Cubic MgInGe from first principles

This crystal was modelled from LiInGe (F-43m) by replacing Li by Mg.

GPAW relaxed the cell in PBEsol, with GPAW's PBE PAW data sets, plane waves to 550 eV, Gaussian smearing of 0.1 eV. A copy was also relaxed with the machine-learned potential PET-OMAD-S.

Computing times, on virtual CPUs of a shared server
Method | k-points | One run
PBEsol (GPAW) | 10×10×10 | 40 s on 2 CPUs
r2SCAN (VASP) | 10×10×10 | not given
PET-OMAD-S | n/a | under 1 s on 1 CPU
One run is the wall time to compute the 3-atom cell from scratch, at fixed geometry with those k-points, plus any analysis of its bands, orbitals and charges, which differs between methods.

A machine-learned potential finds that this structure, once disturbed, distorts and gains at least 12 meV per atom. The plasma energy is the unscreened one, from the bands' slopes on the Fermi surface, which was sampled on a fine grid of its own, and not on the k-mesh. It is not the plasmon's energy, which is shifted by transitions between bands. Among metals that have been measured, Drude fits to optical data mostly come within 10% of such values for simple and noble metals. They are up to about 40% lower for transition metals and their compounds, and lower still for strongly correlated ones. The product ρλ of resistivity and mean free path follows from the Fermi surface alone, which was sampled on a fine grid of its own, and not on the k-mesh. It assumes one mean free path λ for all electrons, and gives neither ρ nor λ by itself. The smaller it is, the less resistivity a thin film's or wire's surfaces add. As a guide to real films it is rough: among metals that have been measured, fits to resistivity against thickness match it for some, and are larger for most, at times tenfold.

The crystal is cubic (F-43m). Its primitive cell in fractional coordinates:
a, b, c = 4.654, 4.654, 4.654 Å; α, β, γ = 60°, 60°, 60°
Mg 0 0 0
Ge 0.75 0.75 0.75
In 0.5 0.5 0.5

Method | Formation energy (eV/atom) | Volume per atom (Å³) | Drude plasma energy (mean over directions), in eV | Resistivity times mean free path, ρλ (mean over directions), in 10⁻¹⁶ Ω m²
PBEsol | 0.002 | 23.76 | 6.99 | 8.75
PET-OMAD-S | −0.006 | 24.01 | n/a | n/a

It has no band gap in PBEsol.

At 0 K, PBEsol finds it unstable against strain.